Computed properties of Ca2Mg10AlIn2Ga (C2)

Ca2Mg10AlIn2Ga was derived from CaMg5Ga2 (Immm) by replacing 50% of the Ga by Al in an ordered pattern, then replacing Al by In, then replacing 50% of the Ga by Al in an ordered pattern.

The geometry is from PBEsol (our DFT code, 420 eV cutoff) under symmetry constraints. Values from the hybrid HSE06 (our DFT code) follow a separate relaxation.

Computing times, on virtual CPUs of a shared AMD EPYC server
Method | k-points | One run
PBEsol (our DFT code) | 4×4×5 | 79 s on 1 CPU
r2SCAN (our DFT code) | 4×4×5 | 76 s on 1 CPU
rMS-RPBEl (VASP) | 4×4×5 | not given
HSE06 (our DFT code) | 4×4×5 | 77 s on 8 CPUs
HISS (our DFT code) | 4×4×5 | 76 s on 8 CPUs
One run is the wall time to compute the 16-atom cell from scratch, at fixed geometry with those k-points, plus any analysis of its bands, orbitals and charges, which differs between methods.

HSE06 tends to make a metal's bands too wide and its moments too large, so a GGA is often nearer to measurement. The density of states is a broadened average over interpolated bands, and can be 20% or more from the value at the Fermi level itself. The k-mesh alone can make changes of about 3% in the density of states, so its trend here is hardly resolved.

data_Ca2Mg10AlIn2Ga
_symmetry_space_group_name_H-M 'C2'
_symmetry_Int_Tables_number 5
_cell_length_a 9.824
_cell_length_b 11.629
_cell_length_c 6.908
_cell_angle_alpha 90
_cell_angle_beta 110.65
_cell_angle_gamma 90
loop_
_atom_site_label
_atom_site_fract_x
_atom_site_fract_y
_atom_site_fract_z
Mg1 0 0.5011 0.5
Mg2 0 0.4983 0
Mg3 0.2183 0.3627 0.3555
Mg4 0.2886 0.864 0.1398
Mg5 0.29 0.137 0.6387
Mg6 0.2855 0.1379 0.1477
Ca1 0.4998 0.4988 0.2503
In1 0 0.238 0.5
Al1 0 0.2395 0
Ga1 0 0.761 0.5
In2 0 0.7614 0

Formation energy (eV/atom): PBEsol gives −0.144, HSE06 gives −0.147
Volume per atom (Å³): PBEsol gives 23.08, HSE06 gives 23.73
Density of states within 0.4 eV of E_F (states/eV per atom): PBEsol gives 0.35, HSE06 gives 0.28

It has no band gap in PBEsol. It has none in HSE06 or HISS either. With 6×6×6 k-points in place of 4×4×5, PBEsol gives a density of states within 0.4 eV of E_F of 0.39 states/eV per atom. The machine-learned potential PET-MAD-S 1.6 has no result, as it relaxes the crystal to another structure.

At 0 K, PBEsol finds it unstable, with imaginary vibration at the zone centre (down to 50i cm⁻¹).